Zn2SnSiSbAs3 (P1)

Zn2SnSiSbAs3 was modelled from Zn2SnSiAs4 (I-4) by replacing 25% of the As by P in an ordered pattern, then replacing P by Sb.

The DFT code relaxed the cell in r2SCAN, with the DFT code's soft PAW datasets, plane waves to 500 eV, Gaussian smearing of 0.02 eV. A copy was also relaxed with the hybrid HSE06 and PBEsol.

Computing times, on virtual CPUs of a shared Intel Xeon server
Method | k-points | One run
r2SCAN | 5×5×6 | 3.5 min on 2 CPUs
PBEsol | 5×5×6 | 2.5 min on 1 CPU
r2SCAN+SOC | 5×5×6 | 1.8 min on 8 CPUs
HSE06 | 3×3×3 | 2.8 min on 1 CPU
HISS+SOC | 3×3×3 | 4.7 min on 8 CPUs
One run is the wall time to compute the 8-atom cell from scratch, at fixed geometry with those k-points, plus any analysis of its bands, orbitals and charges, which differs between methods. Semilocal runs correct the energies, forces and stresses of HSE06 and HISS+SOC for a coarse k-mesh, and a single run's time leaves them out.

Spin-orbit coupling is left out of the properties listed below, though the crystal holds Sb. The HSE06 k-mesh is coarse, which can put its gap about 0.05 eV off.

The crystal is triclinic (P1). Its primitive cell in fractional coordinates:
a, b, c = 7.11, 7.121, 7.147 Å; α, β, γ = 131.64°, 131.5°, 71.01°
Si 0.7565 0.2584 0.5235
Zn 0.0194 0.9929 0.9991
Zn 0.2318 0.734 0.4746
Sb 0.6383 0.108 0.0104
As 0.8858 0.903 0.524
As 0.0968 0.6253 0.9887
As 0.38 0.3643 0.4799
Sn 0.4915 0.5141 0.9998

At 0 K, r2SCAN finds no imaginary vibration at the zone centre.

Property | r2SCAN | HSE06 | PBEsol
Band gap (eV) | 0.67 | 1.02 | 0.28
Formation energy (eV/atom) | −0.197 | −0.206 | −0.095
Volume per atom (Å³) | 24.78 | 24.98 | 24.48
Bulk modulus (GPa) | n/a | n/a | 63
Harmonic-mean electron mass (m_e) | n/a | 0.073 | n/a
Harmonic-mean hole mass (m_e) | 0.12 | 0.14 | n/a

In r2SCAN the gap is direct; the valence edge is mainly As p and Sb p. The hybrid HISS+SOC in a DFT program disagrees on the band gap, giving 1.29 eV.